Relaxed structures: YCoAl5

One point defect at a time was put into YCoAl5: Al-on-Co antisite; Y vacancy. The perfect cell has 28 atoms. Its lattice was held, and the atoms relaxed.

A neutral Al-on-Co antisite in YCoAl5 (P4/mmm), 28-atom cell, relaxed in r2SCAN:
{"group": "I4/mmm", "cell": {"a": 8.36, "c": 13.672}, "sites": [["Al", "2a", 0, 0, 0], ["Al", "8f", 0.25, 0.25, 0.25], ["Al", "16n", 0, 0.2475, 0.405], ["Al", "16n", 0, 0.2646, 0.098], ["Co", "2b", 0, 0, 0.5], ["Co", "4c", 0, 0.5, 0], ["Y", "4d", 0, 0.5, 0.25], ["Y", "4e", 0, 0, 0.2454]]}

A neutral Al-on-Co antisite in YCoAl5 (P4/mmm), 28-atom cell, relaxed in PBEsol:
{"group": "I4/mmm", "cell": {"a": 8.319, "c": 13.641}, "sites": [["Al", "2a", 0, 0, 0], ["Al", "8f", 0.25, 0.25, 0.25], ["Al", "16n", 0, 0.2477, 0.4047], ["Al", "16n", 0, 0.2644, 0.0985], ["Co", "2b", 0, 0, 0.5], ["Co", "4c", 0, 0.5, 0], ["Y", "4d", 0, 0.5, 0.25], ["Y", "4e", 0, 0, 0.2455]]}

A neutral Y vacancy in YCoAl5 (P4/mmm), 28-atom cell, relaxed in r2SCAN:
{"group": "I4/mmm", "cell": {"a": 8.36, "c": 13.672}, "sites": [["Al", "8h", 0.2383, 0.2383, 0], ["Al", "16n", 0, 0.241, 0.1527], ["Al", "16n", 0, 0.2541, 0.3428], ["Co", "4d", 0, 0.5, 0.25], ["Co", "4e", 0, 0, 0.2562], ["Y", "2b", 0, 0, 0.5], ["Y", "4c", 0, 0.5, 0]]}

A neutral Y vacancy in YCoAl5 (P4/mmm), 28-atom cell, relaxed in PBEsol:
{"group": "I4/mmm", "cell": {"a": 8.319, "c": 13.641}, "sites": [["Al", "8h", 0.2389, 0.2389, 0], ["Al", "16n", 0, 0.2416, 0.1527], ["Al", "16n", 0, 0.2538, 0.3437], ["Co", "4d", 0, 0.5, 0.25], ["Co", "4e", 0, 0, 0.2562], ["Y", "2b", 0, 0, 0.5], ["Y", "4c", 0, 0.5, 0]]}
